Relaxed structures from a DFT study of Cl on P's site in GaP (F-43m)

They can include metastable forms and reference structures, such as a clean host or a free molecule. Learned potentials proposed many of the starting structures, and made any amorphous part.

A periodic cell (ClGa27P26, charge +2), relaxed in HSE06:
54
Lattice="-8.178 0 8.178 0 8.178 8.178 -8.178 8.178 0" pbc="T T T"
Ga -5.447 2.73 2.727
Ga -2.723 5.452 2.735
Ga -0.184 2.92 2.911
Ga -5.289 8.019 2.885
P -4.084 4.088 4.09
P -6.841 6.801 4.1
P -9.55 9.509 4.102
Ga -10.902 5.465 5.449
Ga -2.723 2.736 5.453
Ga -5.438 5.451 5.452
Ga -0.006 5.453 5.452
Ga -8.162 8.19 5.483
Ga -2.722 8.166 5.452
Ga -5.455 10.895 5.49
P -6.856 4.101 6.798
P -9.541 6.82 6.812
P -4.085 6.812 6.814
P -12.252 9.508 6.802
P -6.811 9.54 6.833
P -9.538 12.268 6.815
Ga -5.268 2.916 7.993
Ga -0.157 8.022 8.017
Ga -8.169 5.493 8.184
Ga -2.723 5.452 8.168
Ga -10.87 8.189 8.19
Ga -5.445 8.176 8.175
Ga -8.178 10.907 8.174
Ga -2.763 10.896 8.181
Ga -5.461 13.599 8.188
P -9.555 4.101 9.497
P -12.253 6.8 9.511
P -6.812 6.834 9.54
Cl -14.983 9.476 9.539
P -9.52 9.541 9.541
P -4.103 9.542 9.54
P -6.813 12.249 9.54
P -12.249 12.278 9.582
P -9.547 14.978 9.571
Ga -5.458 5.492 10.895
Ga -8.179 8.176 10.906
Ga -2.754 8.19 10.889
Ga -10.864 10.895 10.898
Ga -8.163 13.6 10.892
P -6.813 9.542 12.248
P -9.538 6.812 12.268
P -12.253 9.576 12.278
P -14.948 12.278 12.283
P -9.543 12.28 12.268
P -12.262 14.999 12.266
Ga -5.462 8.189 13.596
Ga -8.172 10.897 13.588
P -9.549 9.579 14.981
P -12.26 12.28 14.987
P -14.959 14.98 14.984

A periodic cell (ClGa27P26, charge +1, net moment 1 μB), relaxed in HSE06:
54
Lattice="-8.178 0 8.178 0 8.178 8.178 -8.178 8.178 0" pbc="T T T"
Ga -5.437 2.725 2.723
Ga -0.137 2.853 2.862
Ga -5.296 8.013 2.863
P -4.076 4.082 4.085
P -6.828 6.791 4.094
P -9.54 9.521 4.088
Ga -5.438 5.439 5.45
Ga -2.719 8.16 5.444
Ga -10.895 10.893 5.444
Ga -8.165 8.185 5.458
Ga -5.455 10.896 5.463
P -6.832 4.091 6.797
P -9.536 6.815 6.801
P -4.081 6.804 6.809
P -12.252 9.52 6.799
P -6.807 9.535 6.818
P -9.536 12.262 6.803
Ga -5.297 2.854 8.024
Ga -0.14 8.013 8.021
Ga -8.169 5.469 8.171
Ga -10.879 8.183 8.172
Ga -5.443 8.171 8.166
Ga -8.177 10.902 8.162
Ga -2.741 10.897 8.175
Ga -10.899 13.618 8.167
Ga -5.452 13.6 8.175
P -9.541 4.09 9.507
P -12.245 6.791 9.51
P -6.807 6.818 9.53
Cl -14.968 9.393 9.529
P -9.522 9.535 9.532
P -4.093 9.536 9.531
P -6.807 12.244 9.531
P -12.252 12.27 9.553
P -9.544 14.972 9.555
Ga -10.889 5.438 10.9
Ga -5.45 5.468 10.89
Ga -8.172 8.17 10.895
Ga -2.736 8.186 10.889
Ga -10.876 10.897 10.883
Ga -8.162 13.601 10.886
P -6.808 9.536 12.245
P -9.532 6.806 12.258
P -12.248 9.561 12.268
P -14.963 12.268 12.266
P -9.536 12.266 12.257
P -12.257 14.993 12.259
Ga -5.45 8.185 13.602
Ga -8.162 10.899 13.596
Ga -16.351 13.617 13.616
Ga -10.897 13.632 13.618
P -9.543 9.563 14.971
P -12.257 12.266 14.979
P -14.964 14.972 14.971

A periodic cell (ClGa27P26), relaxed in HSE06:
54
Lattice="-8.178 0 8.178 0 8.178 8.178 -8.178 8.178 0" pbc="T T T"
Ga -2.67 0.071 2.723
Ga -2.696 5.378 2.722
Ga -5.248 7.834 2.926
P -9.385 9.668 3.899
P -4.088 4.046 4.088
P -6.845 6.716 4.154
Ga -0.038 5.376 5.382
Ga -10.924 5.495 5.432
Ga -2.749 8.153 5.428
Ga -8.211 8.25 5.363
Ga -10.921 10.822 5.431
Ga -5.458 0.07 5.505
Ga -5.454 5.38 5.478
P -6.888 4.132 6.812
P -4.113 6.797 6.801
P -9.6 6.929 6.754
P -6.827 9.542 6.782
P -9.575 12.22 6.778
P -12.454 9.668 6.967
Ga -0.247 7.824 7.929
Ga -2.79 5.378 8.139
Ga -8.257 5.559 8.1
Ga -10.992 8.248 8.144
Ga -5.468 8.191 8.161
Ga -8.204 10.887 8.151
Ga -5.472 13.59 8.157
Ga -5.852 2.928 8.542
P -9.538 4.128 9.47
P -12.198 6.71 9.51
P -6.833 6.834 9.52
Cl -14.994 8.567 9.493
P -9.575 9.542 9.527
P -4.089 9.542 9.521
P -6.832 12.234 9.522
P -9.644 14.889 9.534
P -12.304 12.314 9.573
Ga -7.792 2.932 10.485
Ga -5.412 5.564 10.942
Ga -8.196 8.19 10.884
Ga -10.933 10.917 10.871
Ga -5.461 10.89 10.894
Ga -8.195 13.591 10.882
P -9.555 6.797 12.241
P -12.298 9.53 12.234
P -14.957 12.313 12.227
P -6.836 9.542 12.263
P -9.581 12.259 12.267
P -12.243 15.11 12.29
Ga -13.661 10.917 13.601
Ga -8.186 10.914 13.617
P -15.001 14.885 14.884
P -9.551 9.525 14.979
P -12.262 12.256 14.953
Ga -10.911 10.911 16.348

A periodic cell (ClGa27P26, charge -1, net moment 1 μB), relaxed in HSE06:
54
Lattice="-8.178 0 8.178 0 8.178 8.178 -8.178 8.178 0" pbc="T T T"
Ga -7.781 8.116 0.448
Ga -5.897 8.181 2.34
Ga -5.47 2.718 2.761
Ga -2.827 5.55 2.768
Ga -0.264 3.043 3.011
P -4.112 4.099 4.121
P -6.875 6.813 4.069
P -9.569 9.515 4.136
Ga -5.463 5.55 5.405
Ga -5.436 10.802 5.427
Ga -0.023 5.52 5.543
Ga -8.179 8.137 5.489
Ga -10.925 10.907 5.487
P -6.825 4.184 6.732
P -9.571 6.788 6.842
P -4.078 6.845 6.827
P -12.276 9.515 6.842
P -6.838 9.521 6.849
P -9.555 12.267 6.856
Ga -5.222 3.043 7.971
Ga -8.189 5.446 8.22
Ga -2.689 5.52 8.21
Ga -10.924 8.138 8.233
Ga -5.458 8.164 8.205
Ga -2.662 10.808 8.207
Ga -8.193 10.894 8.22
Ga -5.41 13.546 8.164
Cl -7.008 2.55 9.402
P -12.343 6.816 9.54
P -9.676 4.185 9.584
P -6.831 6.809 9.58
P -9.562 9.52 9.576
P -4.1 9.519 9.586
P -12.189 12.324 9.598
P -6.831 12.257 9.579
P -9.525 14.963 9.619
Ga -13.655 13.622 10.935
Ga -10.923 16.311 10.926
Ga -8.205 8.163 10.954
Ga -10.984 10.803 10.976
Ga -8.248 13.546 10.999
P -12.439 9.382 12.149
P -9.584 6.845 12.333
P -6.822 9.519 12.31
P -9.578 12.141 12.343
P -12.27 14.957 12.318
P -14.992 12.322 12.401
Ga -10.906 8.318 13.682
Ga -8.202 10.808 13.748
Ga -10.918 13.554 13.671
Ga -13.662 16.31 13.665
P -12.246 12.141 15.01
P -14.967 14.96 15.063
P -9.378 9.381 15.21

A periodic cell (ClGa27P26, charge -2), relaxed in HSE06:
54
Lattice="-8.178 0 8.178 0 8.178 8.178 -8.178 8.178 0" pbc="T T T"
Ga -0.218 0.425 0.403
Ga -7.933 10.151 2.49
Ga -5.849 8.598 2.93
P -4.064 4.106 4.051
P -6.872 6.794 4.132
P -9.522 9.436 4.064
Ga -2.57 2.764 5.293
Ga -5.447 5.47 5.408
Ga -8.247 8.105 5.526
P -12.056 9.546 6.603
P -6.817 4.106 6.778
P -4.087 6.807 6.809
P -6.828 9.528 6.806
P -9.503 12.287 6.784
P -9.575 6.743 6.903
Ga -5.081 2.97 7.81
Ga -10.91 2.797 8.199
Ga -13.67 5.598 8.215
Ga -10.962 8.151 8.226
Ga -5.461 8.176 8.181
Ga -8.176 10.91 8.174
Ga -10.865 13.646 8.166
Ga -8.208 5.365 8.26
Cl -14.056 9.192 8.586
P -6.822 6.794 9.548
P -9.537 9.53 9.537
P -12.226 12.284 9.545
P -6.825 12.289 9.544
P -9.437 3.933 9.648
P -4.088 9.527 9.552
P -9.592 14.97 9.593
P -12.357 6.919 9.682
Ga -10.887 5.448 10.798
Ga -8.192 8.159 10.921
Ga -10.905 10.868 10.922
Ga -5.456 10.913 10.896
Ga -13.709 13.547 10.934
Ga -8.208 13.617 10.93
Ga -10.985 16.283 10.967
P -15.092 12.113 12.161
P -9.536 6.764 12.261
P -6.809 9.533 12.267
P -12.253 9.564 12.338
P -9.563 12.254 12.292
P -12.354 14.922 12.304
Ga -10.882 8.159 13.607
Ga -8.195 10.87 13.635
Ga -13.647 10.974 13.633
Ga -16.25 13.626 13.608
Ga -10.948 13.605 13.675
Ga -13.68 16.328 13.689
P -9.615 9.565 14.982
P -12.339 12.314 15.067
P -15.138 15.096 15.084

A periodic cell (ClGa27P26, charge -4), relaxed in HSE06:
54
Lattice="-8.178 0 8.178 0 8.178 8.178 -8.178 8.178 0" pbc="T T T"
Ga -5.977 8.366 2.396
Ga -8.257 10.342 2.683
P -4.087 4.112 4.068
P -6.902 6.849 4.054
P -9.742 9.466 4.282
Ga -5.442 5.605 5.321
Ga -2.808 2.751 5.54
Ga -8.269 8.084 5.502
P -6.776 4.191 6.616
P -4.024 6.895 6.745
P -12.285 9.463 6.845
P -6.853 9.491 6.802
P -9.514 12.299 6.808
P -9.569 6.682 6.885
Ga -4.987 3.201 7.748
Ga -8.157 5.295 8.225
Ga -2.528 5.675 8.154
Ga -10.936 8.068 8.246
Ga -5.442 8.148 8.156
Ga -8.186 10.892 8.176
Ga -16.019 8.567 8.853
Cl -14.558 10.956 9.386
P -6.801 6.751 9.527
P -9.539 9.49 9.538
P -12.006 12.452 9.481
P -9.502 3.95 9.619
P -12.342 6.796 9.597
P -4.086 9.49 9.568
P -6.834 12.265 9.555
P -9.463 15.098 9.639
Ga -10.864 5.441 10.822
Ga -8.185 8.101 10.911
Ga -10.987 10.809 10.898
Ga -5.456 10.887 10.905
Ga -13.679 13.468 10.881
Ga -8.252 13.585 10.964
Ga -10.973 16.258 10.995
P -12.464 9.388 12.076
P -15.119 12.117 12.192
P -9.56 6.794 12.29
P -6.807 9.484 12.265
P -9.572 12.135 12.3
P -12.351 14.868 12.296
Ga -13.665 10.831 13.517
Ga -10.868 8.415 13.568
Ga -16.25 13.617 13.596
Ga -8.192 10.78 13.708
Ga -10.945 13.517 13.657
Ga -13.705 16.24 13.678
P -12.299 12.126 14.997
P -15.086 15.017 15.078
P -9.362 9.368 15.181
Ga -10.819 10.819 16.343
Ga -13.624 13.632 16.303

A periodic cell (ClGa27P26, charge -3, net moment 1 μB), relaxed in HSE06:
54
Lattice="-8.178 0 8.178 0 8.178 8.178 -8.178 8.178 0" pbc="T T T"
Ga -0.136 0.298 0.415
Ga -7.833 10.111 2.365
Ga -5.448 2.742 2.726
Ga -5.866 8.492 2.84
P -4.05 4.123 4.046
P -9.452 9.436 3.991
P -6.873 6.762 4.161
Ga -2.508 2.762 5.228
Ga -5.45 5.458 5.422
Ga -8.248 8.104 5.512
Ga -13.668 8.166 5.519
P -12.007 9.572 6.555
P -6.824 4.109 6.789
P -4.082 6.813 6.804
P -6.835 9.525 6.808
P -9.501 12.297 6.771
P -9.576 6.746 6.905
Ga -5.018 3.024 7.746
Ga -10.878 2.792 8.22
Ga -13.669 5.583 8.212
Ga -10.97 8.166 8.215
Ga -5.456 8.177 8.179
Ga -8.18 10.919 8.168
Ga -10.888 13.624 8.167
Ga -8.217 5.361 8.275
Cl -14.03 9.32 8.511
P -9.538 9.534 9.538
P -6.822 6.801 9.552
P -4.087 9.526 9.559
P -12.237 12.275 9.553
P -6.831 12.29 9.553
P -9.629 14.926 9.594
P -9.435 3.949 9.681
P -12.389 6.946 9.667
Ga -10.905 5.482 10.769
Ga -8.201 8.154 10.93
Ga -10.931 10.848 10.934
Ga -13.718 13.544 10.945
Ga -8.226 13.61 10.951
Ga -10.971 16.28 10.969
P -15.118 12.132 12.162
P -9.55 6.773 12.275
P -12.303 9.531 12.313
P -6.811 9.535 12.269
P -9.575 12.225 12.31
P -12.352 14.925 12.309
Ga -10.884 8.199 13.612
Ga -13.665 10.972 13.608
Ga -16.228 13.65 13.622
Ga -8.199 10.852 13.669
Ga -10.952 13.597 13.684
P -9.583 9.53 15.034
P -12.334 12.285 15.069
P -15.124 15.114 15.104

A periodic cell (ClGa27P26, charge +2), relaxed in DD-RSH-CAM:
54
Lattice="-8.178 0 8.178 0 8.178 8.178 -8.178 8.178 0" pbc="T T T"
Ga -5.446 2.73 2.728
Ga -2.722 5.45 2.732
Ga -0.176 2.912 2.902
Ga -5.299 8.029 2.876
P -4.083 4.089 4.091
P -6.842 6.804 4.098
P -9.546 9.507 4.098
Ga -10.902 5.465 5.449
Ga -2.722 2.732 5.452
Ga -5.442 5.449 5.453
Ga -0.002 5.451 5.452
Ga -8.161 8.189 5.484
Ga -2.722 8.168 5.452
Ga -5.455 10.894 5.491
P -6.859 4.098 6.801
P -9.542 6.821 6.811
P -4.084 6.811 6.813
P -12.255 9.507 6.805
P -6.811 9.54 6.835
P -9.54 12.269 6.813
Ga -5.279 2.907 8.003
Ga -0.147 8.032 8.027
Ga -8.168 5.495 8.184
Ga -2.723 5.452 8.172
Ga -10.869 8.19 8.191
Ga -5.444 8.175 8.174
Ga -8.179 10.908 8.173
Ga -2.765 10.895 8.181
Ga -5.461 13.598 8.189
P -9.552 4.098 9.493
P -12.256 6.803 9.509
P -6.812 6.836 9.54
Cl -14.984 9.481 9.54
P -9.519 9.541 9.541
P -4.105 9.542 9.54
P -6.813 12.248 9.54
P -12.252 12.275 9.584
P -9.544 14.982 9.572
Ga -5.458 5.493 10.895
Ga -8.18 8.175 10.907
Ga -2.755 8.189 10.888
Ga -10.863 10.894 10.897
Ga -8.163 13.599 10.892
P -6.813 9.542 12.247
P -9.539 6.811 12.269
P -12.256 9.578 12.276
P -14.945 12.275 12.28
P -9.543 12.281 12.268
P -12.262 14.999 12.267
Ga -5.463 8.189 13.596
Ga -8.172 10.896 13.586
P -9.546 9.581 14.983
P -12.26 12.281 14.987
P -14.959 14.983 14.986

A periodic cell (ClGa27P26, charge +1, net moment 1 μB), relaxed in DD-RSH-CAM:
54
Lattice="-8.178 0 8.178 0 8.178 8.178 -8.178 8.178 0" pbc="T T T"
Ga -5.437 2.725 2.723
Ga -0.132 2.85 2.856
Ga -5.302 8.019 2.858
P -4.075 4.083 4.086
P -6.829 6.792 4.093
P -9.537 9.518 4.085
Ga -2.719 8.161 5.444
Ga -10.895 10.891 5.444
Ga -5.44 5.437 5.451
Ga -8.164 8.184 5.459
Ga -5.454 10.895 5.465
P -6.836 4.088 6.8
P -9.537 6.816 6.8
P -4.08 6.804 6.809
P -12.255 9.517 6.801
P -6.807 9.535 6.819
P -9.537 12.263 6.803
Ga -5.304 2.85 8.03
Ga -0.135 8.02 8.026
Ga -8.169 5.471 8.17
Ga -10.879 8.183 8.173
Ga -5.442 8.171 8.166
Ga -8.178 10.902 8.162
Ga -2.742 10.896 8.174
Ga -10.9 13.618 8.169
Ga -5.452 13.6 8.175
P -9.538 4.088 9.502
P -12.246 6.792 9.509
P -6.807 6.819 9.53
Cl -14.969 9.401 9.531
P -9.522 9.535 9.532
P -4.093 9.536 9.531
P -6.807 12.243 9.531
P -12.255 12.267 9.557
P -9.542 14.974 9.556
Ga -10.887 5.436 10.898
Ga -5.449 5.469 10.891
Ga -8.172 8.169 10.895
Ga -2.736 8.185 10.889
Ga -10.875 10.896 10.884
Ga -8.161 13.6 10.886
P -6.808 9.536 12.244
P -9.532 6.806 12.259
P -12.249 9.563 12.267
P -14.959 12.265 12.263
P -9.536 12.267 12.257
P -12.256 14.993 12.26
Ga -5.45 8.184 13.601
Ga -8.163 10.898 13.595
Ga -16.349 13.616 13.614
Ga -10.897 13.631 13.618
P -9.541 9.565 14.972
P -12.258 12.267 14.979
P -14.963 14.973 14.973

A periodic cell (ClGa27P26), relaxed in DD-RSH-CAM:
54
Lattice="-8.178 0 8.178 0 8.178 8.178 -8.178 8.178 0" pbc="T T T"
Ga -2.663 0.084 2.724
Ga -2.693 5.373 2.726
Ga -5.254 7.83 2.921
P -9.377 9.697 3.889
P -4.089 4.043 4.088
P -6.85 6.713 4.159
Ga -0.039 5.375 5.379
Ga -10.922 5.496 5.432
Ga -2.748 8.169 5.427
Ga -8.215 8.26 5.354
Ga -10.919 10.814 5.432
Ga -5.457 0.08 5.512
Ga -5.45 5.377 5.482
P -9.606 6.944 6.749
P -6.885 4.123 6.816
P -4.107 6.805 6.794
P -6.828 9.539 6.783
P -9.575 12.223 6.779
P -12.463 9.695 6.972
Ga -0.241 7.824 7.935
Ga -2.792 5.379 8.138
Ga -8.262 5.558 8.093
Ga -11.003 8.258 8.141
Ga -5.473 8.179 8.159
Ga -8.203 10.886 8.151
Ga -5.471 13.585 8.161
Ga -5.861 2.913 8.551
P -9.532 4.119 9.472
P -12.194 6.707 9.505
P -6.834 6.819 9.521
Cl -14.999 8.565 9.498
P -9.572 9.54 9.525
P -4.094 9.537 9.515
P -6.832 12.23 9.523
P -9.645 14.888 9.543
P -12.309 12.308 9.571
Ga -7.785 2.915 10.48
Ga -8.196 8.18 10.881
Ga -10.93 10.914 10.867
Ga -5.461 10.886 10.892
Ga -8.191 13.585 10.883
Ga -5.404 5.565 10.95
P -9.56 6.804 12.246
P -12.305 9.536 12.226
P -14.958 12.305 12.223
P -6.839 9.539 12.258
P -9.582 12.258 12.268
P -12.235 15.126 12.297
Ga -13.663 10.914 13.603
Ga -8.185 10.911 13.614
P -14.994 14.883 14.883
P -9.546 9.531 14.986
P -12.262 12.258 14.951
Ga -10.915 10.91 16.349

A periodic cell (ClGa27P26, charge -1, net moment 1 μB), relaxed in DD-RSH-CAM:
54
Lattice="-8.178 0 8.178 0 8.178 8.178 -8.178 8.178 0" pbc="T T T"
Ga -7.779 8.126 0.45
Ga -5.899 8.193 2.338
Ga -5.471 2.72 2.76
Ga -2.83 5.554 2.771
Ga -0.262 3.04 3.009
P -4.11 4.097 4.122
P -6.873 6.819 4.065
P -9.568 9.511 4.135
Ga -5.46 5.554 5.402
Ga -5.435 10.797 5.425
Ga -0.025 5.522 5.545
Ga -8.178 8.136 5.492
Ga -10.925 10.902 5.487
P -6.825 4.185 6.727
P -9.57 6.785 6.843
P -4.076 6.849 6.825
P -12.277 9.511 6.843
P -6.838 9.522 6.851
P -9.556 12.265 6.854
Ga -5.224 3.04 7.972
Ga -8.188 5.44 8.22
Ga -2.688 5.522 8.208
Ga -10.921 8.137 8.234
Ga -5.459 8.162 8.206
Ga -2.66 10.804 8.208
Ga -8.192 10.897 8.22
Ga -5.407 13.547 8.163
Cl -7.011 2.554 9.4
P -12.348 6.823 9.542
P -9.681 4.187 9.584
P -6.831 6.807 9.579
P -9.56 9.521 9.575
P -4.102 9.519 9.587
P -12.186 12.324 9.598
P -6.831 12.263 9.579
P -9.521 14.969 9.616
Ga -13.656 13.618 10.935
Ga -10.925 16.31 10.926
Ga -8.204 8.162 10.953
Ga -10.986 10.799 10.977
Ga -8.25 13.547 11.001
P -12.447 9.375 12.14
P -9.585 6.848 12.334
P -6.822 9.52 12.308
P -9.578 12.136 12.345
P -12.27 14.955 12.317
P -14.992 12.322 12.405
Ga -10.906 8.326 13.682
Ga -10.918 13.551 13.671
Ga -13.662 16.309 13.663
Ga -8.201 10.803 13.75
P -12.245 12.136 15.01
P -14.969 14.966 15.067
P -9.37 9.373 15.219

A periodic cell (ClGa27P26, charge -2), relaxed in DD-RSH-CAM:
54
Lattice="-8.178 0 8.178 0 8.178 8.178 -8.178 8.178 0" pbc="T T T"
Ga -0.21 0.425 0.402
Ga -7.926 10.159 2.483
Ga -5.847 8.598 2.922
P -4.064 4.11 4.049
P -6.868 6.795 4.127
P -9.516 9.442 4.057
Ga -2.566 2.769 5.289
Ga -5.449 5.467 5.409
Ga -8.248 8.103 5.523
P -12.051 9.543 6.597
P -6.822 4.106 6.783
P -4.088 6.807 6.81
P -6.827 9.529 6.8
P -9.5 12.291 6.784
P -9.576 6.743 6.907
Ga -5.08 2.968 7.809
Ga -10.903 2.799 8.2
Ga -13.672 5.608 8.216
Ga -10.969 8.148 8.23
Ga -5.461 8.179 8.18
Ga -8.174 10.909 8.173
Ga -10.866 13.644 8.167
Ga -8.213 5.362 8.267
Cl -14.055 9.192 8.585
P -6.821 6.795 9.546
P -9.537 9.528 9.534
P -6.822 12.291 9.541
P -4.083 9.528 9.551
P -12.23 12.284 9.55
P -9.587 14.971 9.588
P -9.431 3.925 9.662
P -12.367 6.926 9.697
Ga -10.886 5.449 10.793
Ga -8.192 8.158 10.921
Ga -10.903 10.866 10.922
Ga -5.455 10.912 10.895
Ga -13.715 13.545 10.938
Ga -8.206 13.616 10.928
Ga -10.982 16.281 10.968
P -15.105 12.107 12.155
P -9.535 6.758 12.26
P -6.806 9.531 12.268
P -12.252 9.56 12.337
P -9.564 12.256 12.293
P -12.358 14.923 12.306
Ga -10.88 8.153 13.604
Ga -8.194 10.868 13.635
Ga -13.648 10.977 13.626
Ga -16.245 13.626 13.608
Ga -10.951 13.605 13.678
Ga -13.685 16.325 13.697
P -9.614 9.561 14.981
P -12.344 12.314 15.071
P -15.153 15.104 15.094

A periodic cell (ClGa27P26, charge -4), relaxed in DD-RSH-CAM:
54
Lattice="-8.178 0 8.178 0 8.178 8.178 -8.178 8.178 0" pbc="T T T"
Ga -5.98 8.368 2.393
Ga -8.252 10.339 2.682
P -6.898 6.854 4.048
P -4.084 4.113 4.066
P -9.74 9.466 4.281
Ga -5.439 5.607 5.318
Ga -2.813 2.75 5.545
Ga -8.265 8.083 5.503
P -6.78 4.193 6.611
P -4.019 6.901 6.738
P -6.851 9.494 6.801
P -9.513 12.3 6.804
P -9.566 6.678 6.888
P -12.293 9.455 6.852
Ga -4.985 3.207 7.748
Ga -2.523 5.68 8.148
Ga -8.156 5.288 8.228
Ga -10.935 8.063 8.249
Ga -5.44 8.147 8.155
Ga -8.185 10.893 8.176
Ga -16.019 8.57 8.846
Cl -14.557 10.957 9.39
P -6.8 6.75 9.527
P -9.537 9.49 9.539
P -11.998 12.457 9.485
P -9.497 3.945 9.628
P -12.35 6.806 9.609
P -4.084 9.492 9.565
P -6.832 12.271 9.554
P -9.454 15.104 9.633
Ga -10.862 5.444 10.821
Ga -8.186 8.097 10.914
Ga -10.989 10.806 10.9
Ga -5.455 10.889 10.903
Ga -13.683 13.459 10.881
Ga -8.253 13.585 10.964
Ga -10.972 16.255 10.991
P -12.47 9.379 12.068
P -15.131 12.114 12.188
P -9.566 6.796 12.297
P -6.806 9.484 12.264
P -9.573 12.133 12.301
P -12.354 14.863 12.294
Ga -13.665 10.829 13.51
Ga -10.867 8.423 13.564
Ga -16.247 13.622 13.597
Ga -8.195 10.775 13.71
Ga -10.948 13.514 13.66
Ga -13.71 16.234 13.679
P -12.304 12.12 15.001
P -15.097 15.027 15.091
P -9.358 9.359 15.184
Ga -10.812 10.817 16.342
Ga -13.622 13.639 16.303

A periodic cell (ClGa27P26, charge -3, net moment 1 μB), relaxed in DD-RSH-CAM:
54
Lattice="-8.178 0 8.178 0 8.178 8.178 -8.178 8.178 0" pbc="T T T"
Ga -0.13 0.3 0.414
Ga -7.832 10.12 2.365
Ga -5.446 2.742 2.725
Ga -5.866 8.495 2.834
P -4.05 4.127 4.043
P -9.449 9.441 3.988
P -6.869 6.765 4.157
Ga -2.504 2.769 5.224
Ga -5.449 5.457 5.425
Ga -8.25 8.104 5.511
Ga -13.672 8.163 5.526
P -12.001 9.568 6.549
P -6.828 4.108 6.793
P -4.083 6.816 6.805
P -6.834 9.527 6.803
P -9.499 12.301 6.771
P -9.578 6.746 6.909
Ga -5.014 3.022 7.741
Ga -10.872 2.792 8.22
Ga -13.671 5.592 8.213
Ga -10.976 8.163 8.219
Ga -5.456 8.181 8.179
Ga -8.179 10.919 8.167
Ga -10.891 13.623 8.167
Ga -8.221 5.357 8.282
Cl -14.029 9.318 8.51
P -9.538 9.533 9.536
P -6.828 12.292 9.55
P -6.82 6.801 9.55
P -4.082 9.528 9.559
P -12.242 12.274 9.558
P -9.625 14.929 9.59
P -9.429 3.939 9.693
P -12.396 6.953 9.68
Ga -10.904 5.481 10.765
Ga -8.201 8.152 10.93
Ga -10.93 10.847 10.934
Ga -13.724 13.54 10.95
Ga -8.223 13.61 10.948
Ga -10.969 16.28 10.971
P -15.129 12.121 12.155
P -9.549 6.767 12.273
P -12.302 9.526 12.309
P -6.809 9.534 12.269
P -9.574 12.227 12.31
P -12.356 14.925 12.312
Ga -10.881 8.194 13.609
Ga -13.665 10.972 13.603
Ga -16.224 13.649 13.62
Ga -8.199 10.85 13.669
Ga -10.954 13.595 13.686
P -9.58 9.525 15.033
P -12.339 12.285 15.073
P -15.138 15.119 15.11

A periodic cell (ClGa27P26, charge -1, atomic moments summing to 0.4 μB), relaxed in r2SCAN:
54
Lattice="-8.178 0 8.178 0 8.178 8.178 -8.178 8.178 0" pbc="T T T"
Ga -5.425 5.399 0.034
Ga -5.42 2.722 2.783
Ga -2.634 5.336 2.792
Ga -8.156 5.425 2.763
Ga -10.813 8.28 2.805
Ga -5.18 7.785 3.011
P -9.352 9.723 3.952
P -4.059 4.062 4.163
P -6.835 6.747 4.214
Ga -8.204 8.279 5.412
Ga -8.194 13.524 5.418
Ga -8.143 2.747 5.504
Ga -5.426 5.405 5.521
Ga -10.887 5.503 5.491
Ga -2.697 8.159 5.472
Ga -10.92 10.783 5.518
Ga -13.618 8.242 5.597
P -4.074 6.827 6.846
P -9.577 6.955 6.812
P -6.798 9.566 6.826
P -9.565 12.238 6.838
P -6.844 4.148 6.884
P -12.465 9.681 7.069
Ga -0.214 7.806 7.982
Ga -10.849 2.734 8.224
Ga -8.224 5.576 8.159
Ga -10.991 8.241 8.212
Ga -5.431 8.219 8.204
Ga -8.181 10.904 8.199
Ga -10.929 13.589 8.199
Ga -5.854 2.939 8.636
Cl -14.822 8.499 9.433
P -9.461 4.115 9.528
P -12.136 6.668 9.576
P -6.793 6.864 9.567
P -9.547 9.549 9.575
P -4.048 9.561 9.576
P -6.801 12.234 9.584
P -12.282 12.335 9.624
P -9.609 14.919 9.614
Ga -7.728 2.86 10.523
Ga -8.162 8.205 10.937
Ga -10.903 10.928 10.918
Ga -13.563 13.764 11.001
P -9.512 6.8 12.288
P -12.252 9.531 12.275
P -6.797 9.546 12.328
P -14.924 12.305 12.252
P -9.542 12.268 12.322
P -12.21 15.132 12.362
Ga -13.616 10.917 13.633
P -14.978 14.848 14.931
P -9.497 9.526 15.034
P -12.218 12.246 15.005

A periodic cell (ClGa27P26, charge -1, atomic moments summing to 0.5 μB), relaxed in r2SCAN:
54
Lattice="-8.178 0 8.178 0 8.178 8.178 -8.178 8.178 0" pbc="T T T"
Ga -2.694 2.753 0.1
Ga -5.483 5.511 0.074
Ga -7.821 10.439 2.718
Ga -8.197 5.437 2.77
Ga -10.927 8.19 2.781
Ga -5.9 8.56 2.841
P -4.109 4.113 4.052
P -6.908 6.826 4.144
P -9.516 9.507 4.116
Ga -0.062 5.341 5.34
Ga -2.697 2.73 5.356
Ga -5.49 5.486 5.393
Ga -2.805 8.157 5.392
Ga -10.941 5.439 5.518
Ga -5.442 10.946 5.529
Ga -8.283 8.113 5.553
P -12.204 9.531 6.702
P -6.879 4.157 6.758
P -4.127 6.801 6.815
P -6.849 9.523 6.835
P -9.579 12.242 6.811
P -9.618 6.769 6.945
Ga -5.243 2.96 7.85
Ga -0.269 7.931 7.869
Ga -2.749 5.449 8.18
Ga -5.484 8.169 8.198
Ga -8.209 10.892 8.193
Ga -8.244 5.378 8.277
Ga -11.025 8.164 8.26
Cl -14.803 9.32 8.39
P -6.841 6.79 9.56
P -9.582 9.528 9.554
P -4.106 9.521 9.566
P -12.294 12.253 9.559
P -6.851 12.258 9.566
P -9.566 14.986 9.575
P -9.416 3.93 9.704
P -12.49 6.983 9.668
Ga -10.974 5.465 10.757
Ga -8.23 8.145 10.913
Ga -10.942 10.87 10.94
Ga -5.476 10.894 10.921
Ga -13.686 13.604 10.944
P -9.616 6.77 12.233
P -6.859 9.518 12.266
P -12.326 9.563 12.307
P -15.01 12.171 12.25
P -9.591 12.261 12.289
P -12.288 14.958 12.288
Ga -5.504 8.153 13.629
Ga -8.217 10.877 13.632
P -9.668 9.541 14.943
P -15.06 14.843 14.877
P -12.277 12.281 15.106
